TiRu4Al3 (Cmcm)

This crystal was built from TiRu4Al3 (I4/mmm) by rearranging the Al and Ti atoms into a pattern of space group Cmcm.

We optimised the atoms and lattice with plane-wave r2SCAN in VASP, keeping the symmetry. For comparison we relaxed it with PBEsol (GPAW) and the machine-learned potential MACE-MPA-0.

Computing times, on virtual CPUs of a shared Intel Xeon server
Method | k-points | One run
r2SCAN (VASP) | 6×6×6 | not given
r2SCAN (GPAW) | 6×6×6 | 9.1 min on 8 CPUs
PBEsol (GPAW) | 6×6×6 | 3 min on 8 CPUs
MACE-MPA-0 | n/a | under 1 s on 1 CPU
One run is the wall time to compute the 16-atom cell from scratch, at fixed geometry with those k-points, plus any analysis of its bands, orbitals and charges, which differs between methods.

The density of states is a broadened average over interpolated bands, and can be 20% or more from the value at the Fermi level itself. A review of the runs doubts the density of states, as the average over energy may be far from the value at the Fermi level itself, and can even change the other way.

{"space_group": "Cmcm (No. 63)", "abc_angstrom": [6, 12.003, 6.025], "angles": [90, 90, 90], "sites": [["Al", "4c", 0, 0.1237, 0.25], ["Al", "4c", 0, 0.3725, 0.25], ["Al", "4c", 0, 0.627, 0.25], ["Ti", "4c", 0, 0.1229, 0.75], ["Ru", "8e", 0.2555, 0, 0], ["Ru", "8d", 0.25, 0.25, 0]]}

Property | Method and value
Formation energy (eV/atom) | r2SCAN gives −0.798, PBEsol gives −0.683, MACE-MPA-0 gives −0.714
Volume per atom (Å³) | r2SCAN gives 13.56, PBEsol gives 13.46, MACE-MPA-0 gives 13.94
Bulk modulus (GPa) | MACE-MPA-0 gives 193
Density of states within 0.4 eV of E_F (states/eV per atom) | r2SCAN gives 0.64, PBEsol gives 0.68

It has no band gap in r2SCAN, and the states at the Fermi level are mainly Ru d.

At 0 K, MACE-MPA-0 finds no imaginary vibration at the zone centre. In r2SCAN another ordering, of space group Fmmm, lies 3 meV/atom lower.